Relaxed structures: LiAgF2

In LiAgF2, every F atom was replaced by H or Cl. Each began in the structure of LiAgF2, and the atoms and the lattice relaxed within its symmetry.

LiAgF2 (I41/amd), unstable to distortion according to a learned potential, relaxed in LDA (VASP):
{"group": "I4_1/amd", "origin": 2, "cell": {"a": 4.496, "c": 8.893}, "sites": [["Ag", "4a", 0, 0.25, 0.875], ["F", "8e", 0, 0.25, 0.1668], ["Li", "4b", 0, 0.25, 0.375]]}
